Relaxed structures: Sc2O3

Films of Sc2O3 with (0001) faces were cut to different thicknesses. Each has the bulk's composition, and bare surfaces. The in-plane lattice was held at the bulk's, and all atoms relaxed.

The (0001) surface of Sc2O3 (P-3m1), 5.5 Å film, relaxed in PBEsol:
5
Lattice="3.3545 0 0 -1.6773 2.9051 0 0 0 16.9112" pbc="T T F"
O 0 1.937 6.43
Sc 1.677 0.968 7.078
O 0 0 8.456
Sc 0 1.937 9.834
O 1.677 0.968 10.481

The (0001) surface of Sc2O3 (P-3m1), 16.6 Å film, relaxed in PBEsol:
15
Lattice="3.3545 0 0 -1.6773 2.9051 0 0 0 28.0002" pbc="T T F"
O 0 1.937 6.43
Sc 1.677 0.968 7.077
O 0 0 8.456
Sc 0 1.937 9.835
O 1.677 0.968 10.411
O 0 1.937 12.044
Sc 1.677 0.968 12.62
O 0 0 14
Sc 0 1.937 15.38
O 1.677 0.968 15.956
O 0 1.937 17.589
Sc 1.677 0.968 18.165
O 0 0 19.544
Sc 0 1.937 20.923
O 1.677 0.968 21.57

The (0001) surface of Sc2O3 (P-3m1), 22.2 Å film, relaxed in PBEsol:
20
Lattice="3.3545 0 0 -1.6773 2.9051 0 0 0 33.5447" pbc="T T F"
O 0 1.937 6.43
Sc 1.677 0.968 7.077
O 0 0 8.456
Sc 0 1.937 9.835
O 1.677 0.968 10.411
O 0 1.937 12.044
Sc 1.677 0.968 12.62
O 0 0 14
Sc 0 1.937 15.38
O 1.677 0.968 15.956
O 0 1.937 17.589
Sc 1.677 0.968 18.165
O 0 0 19.545
Sc 0 1.937 20.925
O 1.677 0.968 21.501
O 0 1.937 23.133
Sc 1.677 0.968 23.71
O 0 0 25.088
Sc 0 1.937 26.468
O 1.677 0.968 27.115
